Hexagonal Na3Li3CoO4 from first principles

The starting structure is that of Na6MnO4 (P63mc), with Mn replaced by Co, and the Na on one of its sites replaced by Li.

VASP relaxed the atoms and the lattice in PBE+U, with PBE PAW potentials (Li_sv, O, Na_pv, Co), a 520 eV cutoff, Gaussian smearing of 0.05 eV, U = 3.32 eV on Co d and 4×4×4 k-points along the computed cell's own vectors. r2SCAN was run once at that geometry, with no U, from the same starting spins. The spins are collinear and spin–orbit coupling is left out, so no moment has an orbital part. An atom's moment is the part within a sphere round it, so the atoms' moments needn't add up to the cell's. In a test, such moments on V to Ni lay typically 0.2 to 0.4 μB from measured ordered moments. In a test, a search of spin orders like the one below ended with antiparallel spins for three in four known antiferromagnets, and with parallel ones for seven in eight ferromagnets.

Computing times, on virtual CPUs of a shared Intel Xeon server
Method | k-points | Work | Runs | Total CPU time
PBE+U (VASP) | 4×4×4 | 1 cell of 22 atoms, relaxed | 3 | 17 min
r2SCAN (VASP) | 4×4×4 | 1 cell of 22 atoms, fixed geometry | 1 | 16 min
A total includes any relaxation, mostly from another method's geometry, and further runs for band edges, spin states, other properties or references, whose cells and meshes can differ.

The PBE+U formation energy is against the pure elements, each relaxed by the same method but with no U on Co. It includes the fitted corrections of Wang et al. (2021) that the Materials Project uses: −0.687 eV for each O and −1.638 eV for each Co. In a test on known compounds, such values lay typically 0.05 eV per atom from measured enthalpies, and over 0.18 in one case of ten. It doesn't show whether the crystal is stable against other compounds.

The crystal is hexagonal, P63mc (No. 186), with a = 7.071 Å, c = 5.677 Å. These and the sites are of the conventional cell, and the computed one has 22 atoms.

Element | Site | Position | Spin moment in PBE+U (μB) | Spin moment in r2SCAN (μB)
Li | 6c | 0.1306, 0.2612, 0.4813 | 0.00 | 0.00
O | 2b | 1/3, 2/3, 0.4175 | 0.09 | 0.12
O | 6c | 0.3449, 0.1725, 0.3502 | 0.06 | 0.07
Na | 6c | 0.0669, 0.5334, 0.1424 | 0.00 | 0.00
Co | 2b | 2/3, 1/3, 0.2542 | 2.58 | 2.51

Property | Method and value
Net spin moment of the 22-atom cell | PBE+U gives 6.00 μB, r2SCAN gives 6.00 μB
Formation energy | PBE+U gives −1.614 eV/atom
Volume | PBE+U gives 11.17 Å³ per atom

In PBE+U the state given has parallel spins, and a gap at the computed k-points. Its spins started with sizes of 4 μB on Co. The crystal was first relaxed from a start with parallel spins, and one other pattern of signs was then tried at that geometry. The first state is the one given. The other had antiparallel spins that cancel, and lay within 1 meV per atom of Co of it, above or below. So small a difference leaves the true order open. The relaxation kept the symmetry of the atoms and their starting spins. Any distortions of under 0.02 Å were then averaged out.